Relaxed structures: V6WFe

In V6WFe, every V atom was replaced by Mn or Nb. Each began in the structure of V6WFe, and the atoms and the lattice relaxed within its symmetry.

V6WFe (Amm2), relaxed in PBEsol:
{"group": "Amm2", "cell": {"a": 4.163, "b": 5.923, "c": 8.317}, "sites": [["Fe", "2b", 0.5, 0, 0.251], ["V", "2a", 0, 0, 0.0011], ["V", "2b", 0.5, 0, 0.755], ["V", "4d", 0, 0.2476, 0.2521], ["V", "4e", 0.5, 0.2456, 0.0035], ["W", "2a", 0, 0, 0.5029]]}

Nb6WFe (Amm2), relaxed in r2SCAN:
{"group": "Amm2", "cell": {"a": 4.53, "b": 6.461, "c": 9.123}, "sites": [["Fe", "2b", 0.5, 0, 0.2542], ["Nb", "2a", 0, 0, 0.0025], ["Nb", "2b", 0.5, 0, 0.7519], ["Nb", "4d", 0, 0.243, 0.2524], ["Nb", "4e", 0.5, 0.247, 0.5023], ["W", "2a", 0, 0, 0.5028]]}

Nb6WFe (Amm2), held on the lattice of V6WFe, relaxed in PBEsol:
{"group": "Amm2", "cell": {"a": 4.163, "b": 5.923, "c": 8.317}, "sites": [["Fe", "2b", 0.5, 0, 0.2545], ["Nb", "2a", 0, 0, 0.0058], ["Nb", "2b", 0.5, 0, 0.7515], ["Nb", "4d", 0, 0.2454, 0.2519], ["Nb", "4e", 0.5, 0.2493, 0.0028], ["W", "2a", 0, 0, 0.4997]]}

Nb6WFe (Amm2), held on the lattice of V6WFe, relaxed in r2SCAN:
{"group": "Amm2", "cell": {"a": 4.217, "b": 5.969, "c": 8.314}, "sites": [["Fe", "2b", 0.5, 0, 0.2546], ["Nb", "2a", 0, 0, 0.0058], ["Nb", "2b", 0.5, 0, 0.7515], ["Nb", "4d", 0, 0.2453, 0.2519], ["Nb", "4e", 0.5, 0.2496, 0.0028], ["W", "2a", 0, 0, 0.4997]]}
